Crystal record: Li8Ag4BiSb3 (P-43m)

This crystal was built from Li2AuBi (F-43m) by replacing Au by Ag, then replacing 75% of the Bi by Sb in an ordered pattern.

Method
We optimised the atoms and lattice with plane-wave r2SCAN in our DFT code, keeping the symmetry. We then ran AM05 (VASP) on the result. For comparison we relaxed it with PBEsol (our DFT code) and the machine-learned potential MACE-MPA-0.

Computing times, on virtual CPUs of a shared Intel Xeon (Granite Rapids) server
Method | k-points | One run
r2SCAN (our DFT code) | 5×5×5 | 2.4 min on 1 CPU
PBEsol (our DFT code) | 5×5×5 | 95 s on 1 CPU
AM05 (VASP) | 5×5×5 | not given
MACE-MPA-0 | n/a | under 1 s on 1 CPU
One run is the wall time to compute the 16-atom cell from scratch, at fixed geometry with those k-points, plus any analysis of its bands, orbitals and charges, which differs between methods.

A machine-learned potential finds that this structure, once disturbed, distorts and gains at least 8 meV per atom. Spin-orbit coupling is left out of the properties listed below, though the crystal holds Bi.

Properties
Property | Method and value
Band gap (eV) | r2SCAN gives 0.20, PBEsol gives 0.00, AM05 gives 0.00
Formation energy (eV/atom) | r2SCAN gives −0.475, PBEsol gives −0.448, MACE-MPA-0 gives −0.432
Volume per atom (Å³) | r2SCAN gives 18.45, PBEsol gives 17.89, MACE-MPA-0 gives 18.55

The r2SCAN gap is so narrow that the bands may be crossed or inverted. r2SCAN in the program VASP has no result, as its relaxation didn't settle in 14 steps.

Stability
At 0 K, PBEsol finds a vibration that is very soft or unstable.

Structure
data_Li8Ag4BiSb3
_symmetry_space_group_name_H-M 'P-43m'
_symmetry_Int_Tables_number 215
_cell_length_a 6.659
_cell_length_b 6.659
_cell_length_c 6.659
_cell_angle_alpha 90
_cell_angle_beta 90
_cell_angle_gamma 90
loop_
_atom_site_label
_atom_site_fract_x
_atom_site_fract_y
_atom_site_fract_z
Li1 0.2473 0.2473 0.7527
Li2 0 0.5 0.5
Li3 0 0 0
Ag1 0.2447 0.2447 0.2447
Sb1 0 0 0.5
Bi1 0.5 0.5 0.5